Relaxed structures: In5Al2Sb7

One point defect at a time was put into In5Al2Sb7: Sb vacancy (site 1 of 4); Sb vacancy (site 2 of 4). The perfect cell has 28 atoms. Its lattice was held, and the atoms relaxed.

In5Al2Sb7 (Imm2), relaxed in r2SCAN:
{"group": "Imm2", "cell": {"a": 4.564, "b": 31.896, "c": 6.43}, "sites": [["Al", "4d", 0, 0.4308, 0.9991], ["In", "2a", 0, 0, 0.998], ["In", "4d", 0, 0.1404, 0.0001], ["In", "4d", 0, 0.2882, 0.0022], ["Sb", "2b", 0, 0.5, 0.7607], ["Sb", "4d", 0, 0.0704, 0.7276], ["Sb", "4d", 0, 0.2143, 0.7581], ["Sb", "4d", 0, 0.3623, 0.7584]]}

In5Al2Sb7 (Imm2), relaxed in PBEsol:
{"group": "Imm2", "cell": {"a": 4.547, "b": 31.729, "c": 6.39}, "sites": [["Al", "4d", 0, 0.4308, 0.9996], ["In", "2a", 0, 0, 0.9981], ["In", "4d", 0, 0.1404, 0.0002], ["In", "4d", 0, 0.2882, 0.0023], ["Sb", "2b", 0, 0.5, 0.7598], ["Sb", "4d", 0, 0.0704, 0.7278], ["Sb", "4d", 0, 0.2144, 0.758], ["Sb", "4d", 0, 0.3622, 0.7581]]}

A neutral Sb vacancy (site 1 of 4) in In5Al2Sb7 (Imm2), 28-atom cell, relaxed in r2SCAN:
27
Lattice="-4.564 0 -6.4302 -4.564 0 6.4302 2.282 15.948 3.2151" pbc="T T T"
In -2.448 9.145 -3.297
In -2.305 4.457 -3.218
Al -2.316 13.68 -3.233
Sb -2.208 11.489 -1.693
Sb -2.266 15.915 -1.714
Sb -2.293 6.82 -1.643
Sb -2.277 2.166 -1.505
Sb -6.852 2.32 -1.484
Al -4.554 2.098 -0.005
Al -0.013 2.214 0.004
In -4.61 6.747 -0.032
In -0.023 6.837 0.063
In -4.296 11.347 0.172
Sb 0.107 13.463 1.548
Sb -4.567 4.345 1.554
Sb -0.045 4.416 1.567
Sb -4.542 9.056 1.743
Sb -0.308 9.16 1.724
Sb -4.579 13.697 1.721
Al -2.191 13.409 3.037
In -2.279 0.05 3.18
In -2.311 4.715 3.286
In -2.49 10.216 3.611
Sb -2.251 15.686 4.651
Sb -2.336 7.238 4.766
In -4.242 11.136 6.179
In -4.529 15.843 6.398

A neutral Sb vacancy (site 1 of 4) in In5Al2Sb7 (Imm2), 28-atom cell, relaxed in PBEsol:
27
Lattice="-4.5472 0 -6.3902 -4.5472 0 6.3902 2.2736 15.8647 3.1951" pbc="T T T"
In -2.445 9.103 -3.298
In -2.296 4.437 -3.193
Al -2.309 13.6 -3.226
Sb -2.193 11.419 -1.677
Sb -2.257 15.827 -1.707
Sb -2.278 6.796 -1.64
Sb -2.266 2.144 -1.511
Sb -6.823 2.322 -1.49
Al -4.535 2.071 -0.008
Al -0.009 2.199 -0.007
In -4.598 6.721 -0.033
In -0.004 6.816 0.064
In -4.287 11.275 0.178
Sb -4.549 4.328 1.533
Sb -0.045 4.401 1.546
Sb 0.109 13.365 1.518
Sb -4.557 13.629 1.712
Sb -4.489 8.99 1.772
Sb -0.366 9.088 1.759
Al -2.174 13.279 3.03
In -2.274 0.048 3.153
In -2.301 4.721 3.271
In -2.504 10.281 3.654
Sb -2.24 15.582 4.609
Sb -2.325 7.269 4.694
In -4.235 11.029 6.161
In -4.506 15.74 6.346

A neutral Sb vacancy (site 2 of 4) in In5Al2Sb7 (Imm2), 28-atom cell, relaxed in r2SCAN:
27
Lattice="-4.564 0 -6.4302 -4.564 0 6.4302 2.282 15.948 3.2151" pbc="T T T"
Sb -4.474 0 -4.877
In -2.283 4.378 -3.191
In -2.309 9.174 -3.217
Al -2.37 13.76 -3.212
In -6.609 0 -3.034
Sb -2.31 6.776 -1.662
Sb -2.291 11.559 -1.656
Sb -2.324 2.081 -1.5
Sb -6.876 2.267 -1.398
Al -4.601 1.535 0.039
Al -0.088 2.188 0.003
In -4.596 6.543 0.009
In -0.027 6.774 -0.002
In -4.603 11.442 -0.024
In -0.001 11.57 0.024
Sb -4.587 4.011 1.513
Sb -4.589 9.034 1.543
Sb -0.009 4.388 1.559
Sb -0.028 9.172 1.553
Sb -0.042 13.867 1.715
Sb -4.594 13.68 1.818
In -6.413 0 2.943
In -2.321 4.506 3.191
In -2.314 9.405 3.225
Al -2.319 14.413 3.254
Sb -2.305 11.937 4.728
Sb -2.307 6.914 4.758

A neutral Sb vacancy (site 2 of 4) in In5Al2Sb7 (Imm2), 28-atom cell, relaxed in PBEsol:
27
Lattice="-4.5472 0 -6.3902 -4.5472 0 6.3902 2.2736 15.8647 3.1951" pbc="T T T"
Sb -4.427 0 -4.827
In -2.279 4.33 -3.156
In -2.306 9.132 -3.188
Al -2.381 13.706 -3.204
In -6.572 0 -3.006
Sb -2.311 6.736 -1.658
Sb -2.286 11.508 -1.647
Sb -2.327 2.014 -1.521
Sb -6.849 2.264 -1.368
Al -0.107 2.159 -0.008
In -4.585 6.484 0.029
In -0.033 6.733 0.007
In -4.591 11.384 -0.019
In -0.005 11.534 0.039
Al -4.586 1.476 0.061
Sb -4.576 3.956 1.499
Sb -0.012 4.357 1.548
Sb -4.575 8.978 1.529
Sb -0.037 9.129 1.537
Sb -0.053 13.851 1.674
Sb -4.576 13.601 1.827
In -6.285 0 2.825
In -2.317 4.481 3.176
In -2.311 9.381 3.224
Al -2.312 14.389 3.256
Sb -2.301 6.887 4.725
Sb -2.302 11.909 4.694
